Relaxed structures: Sc2Zn2Al

Films of Sc2Zn2Al with (100) faces were cut to different thicknesses. Each has the bulk's composition, and bare surfaces. Indices refer to the conventional cell of the ordered crystal (P4/mbm). The in-plane lattice was held at the bulk's, and all atoms relaxed.

Sc2Zn2Al (P4/mbm), relaxed in PBEsol (Quantum ESPRESSO):
{"group": "P4/mbm", "cell": {"a": 6.696, "c": 3.994}, "sites": [["Al", "2b", 0, 0, 0.5], ["Sc", "4g", 0.17, 0.67, 0], ["Zn", "4h", 0.1296, 0.3704, 0.5]]}

The (100) surface of Sc2Zn2Al (P4/mbm), 6.7 Å film, relaxed in r2SCAN (VASP):
10
Lattice="6.7316 0 0 0 4.0676 0 0 0 18.6345" pbc="T T F"
Sc 4.805 0 6.665
Zn 2.384 2.034 6.659
Al 6.711 2.034 7.776
Zn 4.19 2.034 8.421
Sc 2.105 0 8.708
Sc 5.471 0 9.927
Zn 0.824 2.034 10.213
Al 3.345 2.034 10.859
Sc 1.439 0 11.97
Zn 5.75 2.034 11.976

The (100) surface of Sc2Zn2Al (P4/mbm), 6.7 Å film, relaxed in PBEsol (Quantum ESPRESSO):
10
Lattice="6.6952 0 0 0 3.9948 0 0 0 18.6345" pbc="T T F"
Sc 4.77 0 6.667
Zn 2.378 1.997 6.656
Al 6.677 1.997 7.774
Zn 4.163 1.997 8.428
Sc 2.098 0 8.711
Sc 5.445 0 9.924
Zn 0.815 1.997 10.207
Al 3.33 1.997 10.861
Sc 1.422 0 11.968
Zn 5.726 1.997 11.978

The (100) surface of Sc2Zn2Al (P4/mbm), 10.1 Å film, relaxed in r2SCAN (VASP):
15
Lattice="6.7316 0 0 0 4.0676 0 0 0 21.9881" pbc="T T F"
Zn 2.406 2.034 6.626
Sc 4.802 0 6.666
Al 0.016 2.034 7.725
Zn 4.212 2.034 8.436
Sc 2.164 0 8.668
Sc 5.523 0 9.862
Zn 0.892 2.034 10.135
Al 3.366 2.034 10.994
Zn 5.84 2.034 11.853
Sc 1.209 0 12.126
Sc 4.567 0 13.321
Zn 2.52 2.034 13.552
Al 6.716 2.034 14.263
Sc 1.93 0 15.322
Zn 4.326 2.034 15.362

The (100) surface of Sc2Zn2Al (P4/mbm), 10.1 Å film, relaxed in PBEsol (Quantum ESPRESSO):
15
Lattice="6.6952 0 0 0 3.9948 0 0 0 21.9881" pbc="T T F"
Zn 2.4 1.997 6.634
Sc 4.771 0 6.679
Al 0.019 1.997 7.737
Zn 4.185 1.997 8.452
Sc 2.154 0 8.677
Sc 5.498 0 9.868
Zn 0.887 1.997 10.14
Al 3.348 1.997 10.994
Zn 5.808 1.997 11.848
Sc 1.197 0 12.12
Sc 4.541 0 13.311
Zn 2.51 1.997 13.536
Al 6.676 1.997 14.251
Sc 1.925 0 15.309
Zn 4.296 1.997 15.354

The (100) surface of Sc2Zn2Al (P4/mbm), 13.4 Å film, relaxed in r2SCAN (VASP):
20
Lattice="6.7316 0 0 0 4.0676 0 0 0 25.3418" pbc="T T F"
Zn 2.387 2.034 6.645
Sc 4.801 0 6.685
Al 0 2.034 7.714
Zn 4.196 2.034 8.433
Sc 2.159 0 8.699
Sc 5.529 0 9.856
Zn 0.876 2.034 10.117
Al 3.342 2.034 10.987
Zn 5.848 2.034 11.846
Sc 1.152 0 12.127
Sc 4.518 0 13.215
Zn 2.483 2.034 13.496
Al 6.708 2.034 14.355
Zn 4.242 2.034 15.224
Sc 2.163 0 15.486
Sc 5.525 0 16.643
Zn 0.83 2.034 16.908
Al 3.366 2.034 17.628
Sc 1.435 0 18.656
Zn 5.753 2.034 18.697

The (100) surface of Sc2Zn2Al (P4/mbm), 13.4 Å film, relaxed in PBEsol (Quantum ESPRESSO):
20
Lattice="6.6952 0 0 0 3.9948 0 0 0 25.3418" pbc="T T F"
Sc 4.765 0 6.692
Zn 2.382 1.997 6.656
Al 0.002 1.997 7.729
Zn 4.17 1.997 8.452
Sc 2.148 0 8.704
Sc 5.501 0 9.864
Zn 0.873 1.997 10.127
Al 3.327 1.997 10.994
Zn 5.817 1.997 11.85
Sc 1.145 0 12.126
Sc 4.493 0 13.216
Zn 2.47 1.997 13.492
Al 6.674 1.997 14.348
Zn 4.22 1.997 15.214
Sc 2.153 0 15.478
Sc 5.495 0 16.638
Zn 0.822 1.997 16.89
Al 3.35 1.997 17.612
Sc 1.417 0 18.65
Zn 5.729 1.997 18.686
